Ge6Si3C (I-4m2)

The starting structure is that of Ge (Fd-3m), with 3/10 of the Ge replaced by Si and 1/10 of the Ge replaced by C in one ordered arrangement.

How was it computed?
Structure relaxed by r2SCAN in the program VASP. Also run on that structure: the hybrid HSE06 (VASP). Relaxed separately: PBEsol (VASP) and the machine-learned potential PET-OMat-S.

Computing times, on virtual CPUs of a shared Intel Xeon server
Method | k-points | One run
r2SCAN (VASP) | 8×8×8 | 3.1 min on 6 CPUs
PBEsol (VASP) | 8×8×8 | 2.4 min on 4 CPUs
SCAN (VASP) | 8×8×8 | 4.8 min on 2 CPUs
r2SCAN-L (VASP) | 8×8×8 | 2.7 min on 6 CPUs
TM (VASP) | 8×8×8 | 3.8 min on 4 CPUs
HSE06 (VASP) | 4×4×4 | 19 min on 16 CPUs
PET-OMat-S | n/a | under 1 s on 1 CPU
One run is the wall time to compute the 10-atom cell from scratch, at fixed geometry with those k-points, plus any analysis of its bands, orbitals and charges, which differs between methods.

The formation energy's elemental references include diamond-cubic C. The density of states is a broadened average over interpolated bands, and can be 20% or more from the value at the Fermi level itself.

Where are the atoms?
The crystal is tetragonal (I-4m2). Its primitive cell in fractional coordinates:
a, b, c = 3.808, 3.808, 13.785 Å; α, β, γ = 97.94°, 82.06°, 90°
C 0 0 0
Si 0.8004 0.1996 0.3991
Si 0.25 0.25 0.5
Si 0.1996 0.8004 0.6009
Ge 0.461 0.039 0.0781
Ge 0.4068 0.5932 0.1864
Ge 0.8527 0.6473 0.2946
Ge 0.6473 0.8527 0.7054
Ge 0.5932 0.4068 0.8136
Ge 0.039 0.461 0.9219

What does the calculation predict?
Property | Method and value
Band gap (eV) | r2SCAN gives 0.07, HSE06 gives 0.47, PBEsol gives 0.00
Formation energy (eV/atom) | r2SCAN gives 0.254, PBEsol gives 0.254, PET-OMat-S gives 0.245
Volume per atom (Å³) | r2SCAN gives 19.61, PBEsol gives 19.52, PET-OMat-S gives 20.12
Bulk modulus (GPa) | PET-OMat-S gives 77
Density of states at E_F (states/eV per atom) | PBEsol gives 0.07

The r2SCAN gap is so narrow that the bands may be crossed or inverted.

What is known of its stability?
At 0 K, PET-OMat-S finds no imaginary vibration in a supercell of 40 atoms. In r2SCAN it is unstable against its elements.